Mg3Y2Zr (P4/mmm)

Mg3Y2Zr was modelled from Mg3Y2Sc (P4/mmm) by replacing Sc by Zr.

We optimised the atoms and lattice with plane-wave r2SCAN in our DFT code, keeping the symmetry. For comparison we relaxed it with PBEsol (our DFT code).

Computing times, on virtual CPUs of a shared AMD EPYC server
Method | k-points | One run
r2SCAN (our DFT code) | 10×10×3 | 35 s on 1 CPU
PBEsol (our DFT code) | 10×10×3 | 19 s on 1 CPU
mBEEF (VASP) | 10×10×3 | not given
HISS+SOC (our DFT code) | 8×8×3 | 79 s on 12 CPUs
One run is the wall time to compute the 6-atom cell from scratch, at fixed geometry with those k-points, plus any analysis of its bands, orbitals and charges, which differs between methods.

The plasma energy is the unscreened one, from the bands' slopes on the Fermi surface, which was sampled on a fine grid of its own, and not on the k-mesh. It is not the plasmon's energy, which is shifted by transitions between bands. Among metals that have been measured, Drude fits to optical data mostly come within 10% of such values for simple and noble metals. They are up to about 40% lower for transition metals and their compounds, and lower still for strongly correlated ones. The mean over directions is a root mean square. The resistivity is only the part that phonons cause in a perfect, ordered crystal, by the Boltzmann equation with harmonic phonons and no thermal expansion. In tests, half of 74 compounds measured 1.1 to 2 times r2SCAN's value, or 1.2 to 2.1 times PBEsol's, in part from their defects. A quarter measured more, carbides often several times as much, and a few about a third less than was computed. With a mean free path under about 3 nm a real metal's resistivity begins to saturate. That is left out, and may be why PBEsol puts titanium's and vanadium's about 25% high. Vanadium's is 60% high in r2SCAN, which makes its coupling too strong. The mean over directions is the inverse of the mean conductivity, and is near a polycrystal's value.

data_Mg3Y2Zr
_symmetry_space_group_name_H-M 'P4/mmm'
_symmetry_Int_Tables_number 123
_cell_length_a 3.659
_cell_length_b 3.659
_cell_length_c 11.484
_cell_angle_alpha 90
_cell_angle_beta 90
_cell_angle_gamma 90
loop_
_atom_site_label
_atom_site_fract_x
_atom_site_fract_y
_atom_site_fract_z
Mg1 0.5 0.5 0.5
Mg2 0.5 0.5 0.1465
Zr1 0 0 0
Y1 0 0 0.3191

Property | r2SCAN | PBEsol
Formation energy (eV/atom) | −0.040 | −0.012
Volume per atom (Å³) | 25.62 | 24.62
Resistivity from phonons at 300 K (mean over directions), in μΩ cm | n/a | 105.7
Drude plasma energy (mean over directions), in eV | 2.06 | 2.28

It has no band gap in r2SCAN, and the states at the Fermi level are mainly Y d and Zr d. It has none in HISS+SOC either.

At 0 K, r2SCAN finds no imaginary vibration in a supercell of 192 atoms.